Crystal record: Hf5InPt4 (C2/m)

This crystal was derived from Sc3Pt2 (P-3m1) by replacing Sc by Hf, then replacing 16.7% of the Hf by In in an ordered pattern.

The geometry is from PBEsol (420 eV cutoff) under symmetry constraints. Values from the hybrid HSE06, the machine-learned potential MACE-MPA-0 and r2SCAN follow a separate relaxation.

Computing times, on virtual CPUs of a shared AMD EPYC server
Method | k-points | One run
PBEsol | 8×8×8 | 94 s on 2 CPUs
r2SCAN | 8×8×8 | 96 s on 2 CPUs
HSE06 | 8×8×8 | 3.7 min on 16 CPUs
HSEsol | 8×8×8 | 7.2 min on 16 CPUs
MACE-MPA-0 | n/a | under 1 s on 1 CPU
One run is the wall time to compute the 10-atom cell from scratch, at fixed geometry with those k-points, plus any analysis of its bands, orbitals and charges, which differs between methods.

HSE06 tends to make a metal's bands too wide and its moments too large, so a GGA is often nearer to measurement. The density of states is a broadened average over interpolated bands, and can be 20% or more from the value at the Fermi level itself.

{"space_group": "C2/m (No. 12)", "abc_angstrom": [13.784, 4.552, 7.84], "angles": [90, 123.01, 90], "sites": [["In", "2a", 0, 0, 0], ["Hf", "2d", 0, 0.5, 0.5], ["Hf", "4i", 0.8346, 0, 0.1584], ["Hf", "4i", 0.6623, 0, 0.3281], ["Pt", "4i", 0.3938, 0, 0.0652], ["Pt", "4i", 0.1082, 0, 0.4608]]}

Property | PBEsol | HSE06 | MACE-MPA-0 | r2SCAN
Formation energy (eV/atom) | −0.717 | −0.867 | −0.812 | −0.838
Volume per atom (Å³) | 20.63 | 21.13 | 21.21 | 21.07
Bulk modulus (GPa) | 141 | n/a | 114 | 139
Density of states within 0.4 eV of E_F (states/eV per atom) | 0.76 | 0.50 | n/a | 0.66
Shear modulus (GPa) | 36 | n/a | 36 | 39
Debye temperature from elasticity (K) | 193 | n/a | 193 | 201

It has no band gap in PBEsol. It has none in HSE06 or HSEsol either.

At 0 K, PBEsol finds no imaginary vibration at the zone centre. Its PBEsol energy of mixing from Hf3Pt2 and In3Pt2 in the P-3m1 structure is −66 meV/atom.